Relaxed structures: Zr4AuAg

Films of Zr4AuAg were cut with (110) or (101) faces. Each has the bulk's composition, and bare surfaces. The in-plane lattice was held at the bulk's, and all atoms relaxed.

Zr4AuAg (P4/mmm), relaxed in PBEsol:
{"group": "P4/mmm", "cell": {"a": 3.247, "c": 11.687}, "sites": [["Ag", "1a", 0, 0, 0], ["Au", "1d", 0.5, 0.5, 0.5], ["Zr", "2g", 0, 0, 0.341], ["Zr", "2h", 0.5, 0.5, 0.1631]]}

The (110) surface of Zr4AuAg (P4/mmm), 9.2 Å film, relaxed in r2SCAN:
24
Lattice="11.8194 0 0 0 4.642 0 0 0 19.8884" pbc="T T F"
Au 5.91 0 6.545
Zr 4.126 2.321 6.51
Zr 7.693 2.321 6.51
Zr 1.936 0 6.585
Zr 9.884 0 6.585
Ag 0 2.321 6.641
Ag 0 0 8.825
Zr 4.037 0 8.761
Zr 7.783 0 8.761
Zr 1.969 2.321 8.757
Au 5.91 2.321 8.8
Zr 9.85 2.321 8.757
Zr 1.969 0 11.132
Au 5.91 0 11.088
Zr 9.85 0 11.132
Ag 0 2.321 11.064
Zr 4.037 2.321 11.127
Zr 7.783 2.321 11.127
Ag 0 0 13.247
Zr 1.936 2.321 13.303
Au 5.91 2.321 13.343
Zr 9.884 2.321 13.303
Zr 4.126 0 13.379
Zr 7.693 0 13.379

The (110) surface of Zr4AuAg (P4/mmm), 9.2 Å film, relaxed in PBEsol:
24
Lattice="11.6867 0 0 0 4.5925 0 0 0 19.8884" pbc="T T F"
Zr 4.064 2.296 6.539
Zr 7.623 2.296 6.539
Zr 1.905 0 6.615
Au 5.843 0 6.584
Zr 9.782 0 6.615
Ag 0 2.296 6.655
Zr 3.988 0 8.767
Zr 7.699 0 8.767
Zr 1.941 2.296 8.766
Au 5.843 2.296 8.835
Zr 9.746 2.296 8.766
Ag 0 0 8.853
Ag 0 2.296 11.036
Zr 1.941 0 11.123
Au 5.843 0 11.053
Zr 9.746 0 11.123
Zr 3.988 2.296 11.122
Zr 7.699 2.296 11.122
Ag 0 0 13.233
Zr 4.064 0 13.349
Zr 7.623 0 13.349
Zr 1.905 2.296 13.273
Au 5.843 2.296 13.305
Zr 9.782 2.296 13.273

The (101) surface of Zr4AuAg (P4/mmm), 12.5 Å film, relaxed in r2SCAN:
24
Lattice="12.2667 0 0 0 3.2824 0 0 0 24.5198" pbc="T T F"
Zr 7.488 0 6.646
Zr 1.752 1.641 6.649
Ag 11.361 0 7.335
Au 5.086 1.641 7.318
Zr 9.096 1.641 8.616
Zr 3.086 0 8.703
Zr 6.524 0 9.518
Zr 0.457 1.641 9.482
Ag 10.566 0 10.812
Au 4.48 1.641 10.864
Zr 2.057 0 11.654
Zr 8.153 1.641 11.658
Zr 5.816 0 12.866
Zr 11.986 1.641 12.862
Ag 9.573 0 13.708
Au 3.393 1.641 13.656
Zr 1.349 0 15.002
Zr 7.415 1.641 15.038
Zr 4.786 0 15.817
Zr 11.043 1.641 15.904
Ag 8.778 0 17.185
Au 2.787 1.641 17.202
Zr 0.385 0 17.873
Zr 6.12 1.641 17.871

The (101) surface of Zr4AuAg (P4/mmm), 12.5 Å film, relaxed in PBEsol:
24
Lattice="12.1295 0 0 0 3.2474 0 0 0 24.5198" pbc="T T F"
Zr 7.458 0 6.711
Zr 1.691 1.624 6.717
Ag 11.201 0 7.365
Au 5.052 1.624 7.367
Zr 3.047 0 8.74
Zr 9.013 1.624 8.683
Zr 6.433 0 9.521
Zr 0.424 1.624 9.499
Ag 10.457 0 10.858
Au 4.438 1.624 10.89
Zr 2.028 0 11.641
Zr 8.045 1.624 11.648
Zr 5.757 0 12.879
Zr 11.869 1.624 12.872
Au 3.346 1.624 13.63
Ag 9.457 0 13.662
Zr 1.352 0 14.999
Zr 7.36 1.624 15.02
Zr 4.738 0 15.78
Zr 10.901 1.624 15.837
Ag 8.713 0 17.155
Au 2.733 1.624 17.153
Zr 0.327 0 17.809
Zr 6.093 1.624 17.803
